Computed properties of CsRbSnI6 (P42/mmc)

CsRbSnI6 was built from CsRbSnI6 (F-43m; itself made from Cs2SnI6 by substitution) by rearranging the Rb and Cs atoms into a pattern of space group P42/mmc.

Method
The geometry is from PBEsol (VASP, 450 eV cutoff) under symmetry constraints. Values from the machine-learned potential MACE-MPA-0 follow a separate relaxation.

Computing times, on virtual CPUs of a shared server
Method | k-points | One run
PBEsol (VASP) | 3×3×2 | 5 min on 2 CPUs
MACE-MPA-0 | n/a | under 1 s on 1 CPU
One run is the wall time to compute the 18-atom cell from scratch, at fixed geometry with those k-points, plus any analysis of its bands, orbitals and charges, which differs between methods.

The formation energy's elemental references include the I2 molecule.

Structure
The crystal is tetragonal (P42/mmc). Its primitive cell in POSCAR format:
CsRbSnI6
1.0
5.7766 5.7766 0
-5.7766 5.7766 0
0 0 11.3971
Rb Cs Sn I
2 2 2 12
Direct
0.5 0 0.25
0.5 0 0.75
0 0.5 0.75
0 0.5 0.25
0 0 0
0.5 0.5 0.5
0.2531 0.7502 0.5
0.7498 0.2469 0
0 0 0.7482
0.5 0.5 0.2482
0 0 0.2518
0.5 0.5 0.7518
0.7469 0.2498 0.5
0.2502 0.7531 0
0.7469 0.7502 0.5
0.2502 0.2469 0
0.2531 0.2498 0.5
0.7498 0.7531 0

Sn has 6 I at 2.87 Å.

Properties
Method | Formation energy (eV/atom) | Volume per atom (Å³)
PBEsol | −1.097 | 42.26
MACE-MPA-0 | −1.065 | 47.25

It has no band gap in PBEsol.

Stability
At 0 K, MACE-MPA-0 finds a vibration that is very soft or unstable.